Relaxed structures: BaAgGa3

In BaAgGa3, a fraction x of the Ba atoms was replaced by Sr. Every composition used one cell of 10 atoms with 2 of these sites, and the atoms and the lattice relaxed.

BaAgGa3 (Fmm2), relaxed in r2SCAN (our DFT code):
{"group": "Fmm2", "cell": {"a": 6.36, "b": 6.379, "c": 11.316}, "sites": [["Ag", "4a", 0, 0, 0.6251], ["Ba", "4a", 0, 0, 0.0009], ["Ga", "4a", 0, 0, 0.3838], ["Ga", "8b", 0.25, 0.25, 0.253]]}

BaAgGa3 (Fmm2), relaxed in PBEsol (our DFT code):
{"group": "Fmm2", "cell": {"a": 6.315, "b": 6.329, "c": 11.116}, "sites": [["Ag", "4a", 0, 0, 0.6253], ["Ba", "4a", 0, 0, 0.9993], ["Ga", "4a", 0, 0, 0.3861], ["Ga", "8b", 0.25, 0.25, 0.2525]]}

BaAgGa3 (Fmm2), relaxed in SOGGA (VASP):
{"group": "Fmm2", "cell": {"a": 6.269, "b": 6.286, "c": 11.096}, "sites": [["Ag", "4a", 0, 0, 0.6248], ["Ba", "4a", 0, 0, 0.9991], ["Ga", "4a", 0, 0, 0.3865], ["Ga", "8b", 0.25, 0.25, 0.2526]]}

BaAgGa3 (Fmm2), relaxed in r2SCAN+D4 (our DFT code):
{"group": "Fmm2", "cell": {"a": 6.322, "b": 6.342, "c": 11.276}, "sites": [["Ag", "4a", 0, 0, 0.6246], ["Ba", "4a", 0, 0, 0.0008], ["Ga", "4a", 0, 0, 0.3841], ["Ga", "8b", 0.25, 0.25, 0.2531]]}

BaAgGa3 (Fmm2), relaxed in HISS (our DFT code):
{"group": "Fmm2", "cell": {"a": 6.321, "b": 6.344, "c": 11.5}, "sites": [["Ag", "4a", 0, 0, 0.6228], ["Ba", "4a", 0, 0, 0.0009], ["Ga", "4a", 0, 0, 0.3841], ["Ga", "8b", 0.25, 0.25, 0.254]]}

BaAgGa3 (Fmm2), relaxed in HSE06 (our DFT code):
{"group": "Fmm2", "cell": {"a": 6.362, "b": 6.385, "c": 11.467}, "sites": [["Ag", "4a", 0, 0, 0.6235], ["Ba", "4a", 0, 0, 0.0006], ["Ga", "4a", 0, 0, 0.385], ["Ga", "8b", 0.25, 0.25, 0.2533]]}

BaSrAg2Ga6 (Amm2), relaxed in PBEsol (our DFT code):
{"group": "Amm2", "cell": {"a": 6.24, "b": 6.189, "c": 11.145}, "sites": [["Ag", "2a", 0, 0, 0.624], ["Ag", "2b", 0.5, 0, 0.1205], ["Ba", "2b", 0.5, 0, 0.5013], ["Ga", "2a", 0, 0, 0.3922], ["Ga", "2b", 0.5, 0, 0.8826], ["Ga", "8f", 0.243, 0.2436, 0.2531], ["Sr", "2a", 0, 0, 0.9984]]}

BaSrAg2Ga6 (Amm2), relaxed in SOGGA (VASP):
{"group": "Amm2", "cell": {"a": 6.203, "b": 6.152, "c": 11.121}, "sites": [["Ag", "2a", 0, 0, 0.624], ["Ag", "2b", 0.5, 0, 0.1201], ["Ba", "2b", 0.5, 0, 0.5011], ["Ga", "2a", 0, 0, 0.3926], ["Ga", "2b", 0.5, 0, 0.8829], ["Ga", "8f", 0.2433, 0.2435, 0.2531], ["Sr", "2a", 0, 0, 0.9982]]}

BaSrAg2Ga6 (Amm2), relaxed in r2SCAN+D4 (our DFT code):
{"group": "Amm2", "cell": {"a": 6.257, "b": 6.196, "c": 11.255}, "sites": [["Ag", "2a", 0, 0, 0.6248], ["Ag", "2b", 0.5, 0, 0.1187], ["Ba", "2b", 0.5, 0, 0.5041], ["Ga", "2a", 0, 0, 0.3944], ["Ga", "2b", 0.5, 0, 0.8767], ["Ga", "8f", 0.2382, 0.238, 0.2536], ["Sr", "2a", 0, 0, 0.9981]]}

BaSrAg2Ga6 (Amm2), relaxed in HISS (our DFT code):
{"group": "Amm2", "cell": {"a": 6.27, "b": 6.201, "c": 11.473}, "sites": [["Ag", "2a", 0, 0, 0.6232], ["Ag", "2b", 0.5, 0, 0.1174], ["Ba", "2b", 0.5, 0, 0.5043], ["Ga", "2a", 0, 0, 0.3959], ["Ga", "2b", 0.5, 0, 0.8737], ["Ga", "8f", 0.2349, 0.2357, 0.2547], ["Sr", "2a", 0, 0, 0.9982]]}

BaSrAg2Ga6 (Amm2), relaxed in HSE06 (our DFT code):
{"group": "Amm2", "cell": {"a": 6.308, "b": 6.233, "c": 11.458}, "sites": [["Ag", "2a", 0, 0, 0.6225], ["Ag", "2b", 0.5, 0, 0.1188], ["Ba", "2b", 0.5, 0, 0.503], ["Ga", "2a", 0, 0, 0.3941], ["Ga", "2b", 0.5, 0, 0.878], ["Ga", "8f", 0.2379, 0.2401, 0.254], ["Sr", "2a", 0, 0, 0.9991]]}

SrAgGa3 (Fmm2), relaxed in r2SCAN (our DFT code):
{"group": "Fmm2", "cell": {"a": 6.145, "b": 6.161, "c": 11.262}, "sites": [["Ag", "4a", 0, 0, 0.6192], ["Ga", "4a", 0, 0, 0.3876], ["Ga", "8b", 0.25, 0.25, 0.2539], ["Sr", "4a", 0, 0, 0.001]]}

SrAgGa3 (Fmm2), relaxed in PBEsol (our DFT code):
{"group": "Fmm2", "cell": {"a": 6.104, "b": 6.12, "c": 11.152}, "sites": [["Ag", "4a", 0, 0, 0.6196], ["Ga", "4a", 0, 0, 0.3891], ["Ga", "8b", 0.25, 0.25, 0.2535], ["Sr", "4a", 0, 0, 0.9999]]}

SrAgGa3 (Fmm2), relaxed in SOGGA (VASP):
{"group": "Fmm2", "cell": {"a": 6.077, "b": 6.093, "c": 11.121}, "sites": [["Ag", "4a", 0, 0, 0.6196], ["Ga", "4a", 0, 0, 0.3893], ["Ga", "8b", 0.25, 0.25, 0.2536], ["Sr", "4a", 0, 0, 0.9996]]}

SrAgGa3 (Fmm2), relaxed in r2SCAN+D4 (our DFT code):
{"group": "Fmm2", "cell": {"a": 6.113, "b": 6.13, "c": 11.219}, "sites": [["Ag", "4a", 0, 0, 0.619], ["Ga", "4a", 0, 0, 0.3878], ["Ga", "8b", 0.25, 0.25, 0.2541], ["Sr", "4a", 0, 0, 0.0008]]}

SrAgGa3 (Fmm2), relaxed in HISS (our DFT code):
{"group": "Fmm2", "cell": {"a": 6.119, "b": 6.132, "c": 11.455}, "sites": [["Ag", "4a", 0, 0, 0.617], ["Ga", "4a", 0, 0, 0.3876], ["Ga", "8b", 0.25, 0.25, 0.2552], ["Sr", "4a", 0, 0, 0.0008]]}
